Orthorhombic Ho4Pt5Ni2Si2 from first principles

The starting structure is that of Sc4Pt7Si2 (Pbam), with Sc replaced by Ho, and the Pt on one of its sites replaced by Ni.

Method
VASP relaxed the atoms and the lattice in PBE, with PBE PAW potentials (Si, Ni_pv, Ho_3, Pt), a 520 eV cutoff, Gaussian smearing of 0.1 eV and 4×2×7 k-points along the computed cell's own vectors. The spins are collinear and spin–orbit coupling is left out, so no moment has an orbital part. An atom's moment is the part within a sphere round it, so the atoms' moments needn't add up to the cell's.

Computing times, on virtual CPUs of a shared server
Method | k-points | Work | Runs | Total CPU time
PBE (VASP) | 4×2×7 | 1 cell of 26 atoms, relaxed | 5 | 9.1 h
A total includes any relaxation, mostly from another method's geometry, and further runs for band edges, spin states, other properties or references, whose cells and meshes can differ.

The 4f electrons of Ho are frozen in the core, as in Ho³⁺, so no computed moment includes theirs. By Hund's rules the free ion has 10 μB, from spin and orbit together, and a crystal's field can lower that. The PBE formation energy is against the pure elements, each relaxed by the same method, and has no fitted corrections. In a test on known compounds, such values lay typically 0.05 eV per atom from measured enthalpies, and over 0.18 in one case of ten. It doesn't show whether the crystal is stable against other compounds.

Structure
The crystal is orthorhombic (Pbam). Its 26-atom cell in POSCAR format:
Ho4Pt5Ni2Si2
1.0
6.7876 0 0
0 16.8678 0
0 0 4.0217
Si Ni Ho Pt
4 4 8 10
Direct
0.8405 0.3099 0.5
0.1595 0.6901 0.5
0.3405 0.1901 0.5
0.6595 0.8099 0.5
0.2016 0.3245 0.5
0.7984 0.6755 0.5
0.7016 0.1755 0.5
0.2984 0.8245 0.5
0.2824 0.4608 0
0.7176 0.5392 0
0.7824 0.0392 0
0.2176 0.9608 0
0.529 0.2897 0
0.471 0.7103 0
0.029 0.2103 0
0.971 0.7897 0
0.9208 0.3806 0
0.0792 0.6194 0
0.4208 0.1194 0
0.5792 0.8806 0
0.5932 0.4189 0.5
0.4068 0.5811 0.5
0.0932 0.0811 0.5
0.9068 0.9189 0.5
0.5 0 0.5
0 0.5 0.5

Spin moments in μB, without the 4f electrons of Ho, in the same order of atoms:
PBE: 0.00 0.00 0.00 0.00 0.00 0.00 0.00 0.00 0.00 0.00 0.00 0.00 0.00 0.00 0.00 0.00 0.00 0.00 0.00 0.00 0.00 0.00 0.00 0.00 0.00 0.00

Results
Net spin moment of the 26-atom cell, without the 4f electrons of Ho: PBE gives 0.00 μB
Formation energy: PBE gives −0.975 eV/atom
Volume: PBE gives 17.71 Å³ per atom

In PBE the state given has no atom with a moment of 0.1 μB or more, and no gap or one of under 0.1 eV. Its spins started with sizes of 1.5 μB on Ni. The crystal was first relaxed from a start with parallel spins, and two other patterns of signs were then tried at that geometry. Both ended with much the same moments as the first. An order that wasn't tried may lie lower. The relaxation kept the symmetry of the atoms and their starting spins. Any distortions of under 0.02 Å were then averaged out.